Crystal record: CsAgMoS4 (F-43m)

This crystal was built from CsLiMoO4 (F-43m) by replacing O by S, then replacing Li by Ag.

Method
Our DFT code relaxed the cell in r2SCAN, with our DFT code's soft PAW datasets, plane waves to 500 eV, Gaussian smearing of 0.1 eV. That geometry also served for the hybrid HSEsol (our DFT code). A copy was also relaxed with PBEsol (our DFT code).

Computing times, on virtual CPUs of a shared Intel Xeon (Granite Rapids) server
Method | k-points | One run
r2SCAN (our DFT code) | 6×6×6 | 82 s on 1 CPU
r2SCAN (VASP) | 6×6×6 | not given
PBEsol (our DFT code) | 6×6×6 | 58 s on 1 CPU
SCAN (VASP) | 6×6×6 | not given
HSEsol (our DFT code) | 4×4×4 | 3.2 min on 2 CPUs
One run is the wall time to compute the 7-atom cell from scratch, at fixed geometry with those k-points, plus any analysis of its bands, orbitals and charges, which differs between methods.

A machine-learned potential finds that this structure, once disturbed, distorts and gains at least 98 meV per atom. The formation energy's elemental references include the S8 molecule.

Structure
The crystal is cubic (F-43m). Its primitive cell in JSON:
{"lattice_angstrom": [[0.0, 5.3564, 5.3564], [5.3564, 0.0, 5.3564], [5.3564, 5.3564, 0.0]], "species": ["Ag", "S", "S", "S", "S", "Mo", "Cs"], "fractional": [[0.5, 0.5, 0.5], [0.6326, 0.6326, 0.1023], [0.6326, 0.6326, 0.6326], [0.1023, 0.6326, 0.6326], [0.6326, 0.1023, 0.6326], [0.75, 0.75, 0.75], [0.25, 0.25, 0.25]]}

Properties
Property | Method and value
Band gap (eV) | r2SCAN gives 2.07, HSEsol gives 2.59, PBEsol gives 1.80
Formation energy (eV/atom) | r2SCAN gives −0.637, PBEsol gives −0.473
Volume per atom (Å³) | r2SCAN gives 43.91, PBEsol gives 42.63
Harmonic-mean electron mass (m_e) | r2SCAN gives 1.458, PBEsol gives 1.348
Highest TO phonon at Γ (cm⁻¹) | PBEsol gives 508

In r2SCAN the gap is nearly direct; the valence edge is mainly S p.

Stability
At 0 K, PBEsol finds it unstable, with imaginary vibration at the zone centre (down to 77i cm⁻¹).